Relaxed structures: ThFe2Ge2

One point defect at a time was put into ThFe2Ge2: Fe-on-Ge antisite; Th vacancy. The perfect cell has 25 atoms. Its lattice was held, and the atoms relaxed.

ThFe2Ge2 (I4/mmm), relaxed in PBEsol:
{"group": "I4/mmm", "cell": {"a": 4.074, "c": 9.737}, "sites": [["Fe", "4d", 0, 0.5, 0.25], ["Ge", "4e", 0, 0, 0.364], ["Th", "2a", 0, 0, 0]]}

A neutral Fe-on-Ge antisite in ThFe2Ge2 (I4/mmm), 25-atom cell, spin-polarized, relaxed in PBEsol:
{"group": "I4", "cell": {"a": 9.11, "c": 9.737}, "sites": [["Fe", "2a", 0, 0, 0.8262], ["Fe", "4b", 0, 0.5, 0.4506], ["Fe", "8c", 0.0944, 0.1899, 0.9458], ["Fe", "8c", 0.0976, 0.199, 0.4499], ["Ge", "2a", 0, 0, 0.5757], ["Ge", "8c", 0.1014, 0.6989, 0.0644], ["Ge", "8c", 0.1024, 0.6994, 0.3377], ["Th", "2a", 0, 0, 0.2015], ["Th", "8c", 0.0999, 0.7013, 0.701]]}

A neutral Th vacancy in ThFe2Ge2 (I4/mmm), 25-atom cell, relaxed in PBEsol:
{"group": "I4/m", "cell": {"a": 9.11, "c": 9.737}, "sites": [["Fe", "4d", 0, 0.5, 0.25], ["Fe", "16i", 0.101, 0.201, 0.2573], ["Ge", "4e", 0, 0, 0.3649], ["Ge", "16i", 0.0967, 0.7058, 0.1363], ["Th", "8h", 0.0979, 0.6985, 0.5]]}
